Relaxed structures: Pt3Ni3Sn2

A uniaxial stress strained Pt3Ni3Sn2 along [110]. Positive strain is tensile. The atoms and the rest of the lattice relaxed, so that the only stress is the imposed one.

Pt3Ni3Sn2 (P-4m2), -0.8% uniaxial strain along [110], relaxed in PBEsol (Quantum ESPRESSO):
{"group": "C222", "cell": {"a": 5.391, "b": 5.442, "c": 7.808}, "sites": [["Ni", "2c", 0, 0.5, 0.5], ["Ni", "4k", 0.25, 0.25, 0.7437], ["Pt", "2b", 0, 0.5, 0], ["Pt", "4k", 0.25, 0.25, 0.2611], ["Sn", "2a", 0, 0, 0], ["Sn", "2d", 0, 0, 0.5]]}

Pt3Ni3Sn2 (P-4m2), -1.6% uniaxial strain along [110], relaxed in PBEsol (Quantum ESPRESSO):
{"group": "C222", "cell": {"a": 5.347, "b": 5.449, "c": 7.835}, "sites": [["Ni", "2c", 0, 0.5, 0.5], ["Ni", "4k", 0.25, 0.25, 0.7437], ["Pt", "2b", 0, 0.5, 0], ["Pt", "4k", 0.25, 0.25, 0.2611], ["Sn", "2a", 0, 0, 0], ["Sn", "2d", 0, 0, 0.5]]}

Pt3Ni3Sn2 (P-4m2), -2.4% uniaxial strain along [110], relaxed in PBEsol (Quantum ESPRESSO):
{"group": "C222", "cell": {"a": 5.304, "b": 5.457, "c": 7.864}, "sites": [["Ni", "2c", 0, 0.5, 0.5], ["Ni", "4k", 0.25, 0.25, 0.7437], ["Pt", "2b", 0, 0.5, 0], ["Pt", "4k", 0.25, 0.25, 0.2611], ["Sn", "2a", 0, 0, 0], ["Sn", "2d", 0, 0, 0.5]]}

Pt3Ni3Sn2 (P-4m2), -2.4% uniaxial strain along [110], other dimensions held, relaxed in PBEsol (Quantum ESPRESSO):
{"group": "C222", "cell": {"a": 5.304, "b": 5.434, "c": 7.779}, "sites": [["Ni", "2c", 0, 0.5, 0.5], ["Ni", "4k", 0.25, 0.25, 0.7434], ["Pt", "2b", 0, 0.5, 0], ["Pt", "4k", 0.25, 0.25, 0.261], ["Sn", "2a", 0, 0, 0], ["Sn", "2d", 0, 0, 0.5]]}
